Relaxed structures: Ag5CuSn2

In Ag5CuSn2, one Sn atom in 8 (site 2 of 2) was replaced by In or Sb. All runs used one cell of 32 atoms, in which the atoms and the lattice relaxed.

In substituting for Sn (site 2 of 2) in Ag5CuSn2 (Pm), 1 in 8, relaxed in PBEsol:
32
Lattice="5.0104 -4.6745 -5.9304 -5.0104 -4.6745 5.9304 -5.0336 -4.6745 -5.9508" pbc="T T T"
Ag -1.635 -9.351 -8.934
Ag -0.863 -7.012 -7.429
Ag -3.407 -11.686 -5.91
Sn -1.676 -9.347 -5.89
Ag -3.415 -7.012 -5.936
Ag 1.612 -7.012 -5.933
Sn -1.676 -4.676 -5.89
Sn 3.345 -4.671 -5.878
Ag -5.795 -11.686 -4.46
Cu -4.206 -9.35 -4.458
Ag -5.809 -7.012 -4.481
Ag -0.776 -7.012 -4.463
Cu -4.206 -4.674 -4.458
Cu 0.813 -4.672 -4.45
In -3.382 -11.686 -3.023
Ag -1.638 -9.352 -2.999
Ag -6.646 -9.347 -3.004
Sn -3.392 -7.012 -3.032
Sn 1.635 -7.012 -3.016
Ag -1.638 -4.671 -2.999
Ag -4.18 -9.354 -1.506
Ag -5.877 -7.012 -1.485
Ag -0.858 -7.012 -1.474
Ag -4.18 -4.67 -1.506
Ag 0.831 -4.675 -1.493
Ag -0.879 -2.337 -1.486
Ag -3.402 -7.012 0.017
Sn -1.666 -4.677 0.053
Ag -5.808 -7.012 1.474
Cu -4.198 -4.677 1.48
Sn -3.387 -7.012 2.915
Ag -4.179 -4.674 4.438

Sb substituting for Sn (site 2 of 2) in Ag5CuSn2 (Pm), 1 in 8, relaxed in PBEsol:
32
Lattice="5.0263 -4.6736 -5.9004 -5.0263 -4.6736 5.9004 -5.1056 -4.6736 -5.968" pbc="T T T"
Ag -1.685 -9.347 -8.925
Ag -0.928 -7.01 -7.405
Ag -3.478 -11.684 -5.971
Sn -1.727 -9.35 -5.878
Ag -3.469 -7.01 -5.942
Ag 1.592 -7.01 -5.902
Sn -1.727 -4.671 -5.878
Sn 3.341 -4.681 -5.857
Ag -5.895 -11.684 -4.512
Cu -4.281 -9.332 -4.489
Ag -5.872 -7.01 -4.484
Ag -0.808 -7.01 -4.46
Cu -4.281 -4.689 -4.489
Cu 0.794 -4.674 -4.445
Sb -3.447 -11.684 -3.057
Ag -6.711 -9.348 -3.025
Ag -1.633 -9.342 -2.986
Sn -3.433 -7.01 -3.047
Sn 1.633 -7.01 -3.014
Ag -1.633 -4.679 -2.986
Ag -4.236 -9.336 -1.506
Ag -5.94 -7.01 -1.513
Ag -0.877 -7.01 -1.481
Ag -4.236 -4.685 -1.506
Ag 0.84 -4.672 -1.487
Ag -0.853 -2.337 -1.466
Ag -3.425 -7.01 -0.014
Sn -1.685 -4.667 0.043
Ag -5.82 -7.01 1.434
Cu -4.232 -4.673 1.456
Sn -3.391 -7.01 2.888
Ag -4.186 -4.675 4.414
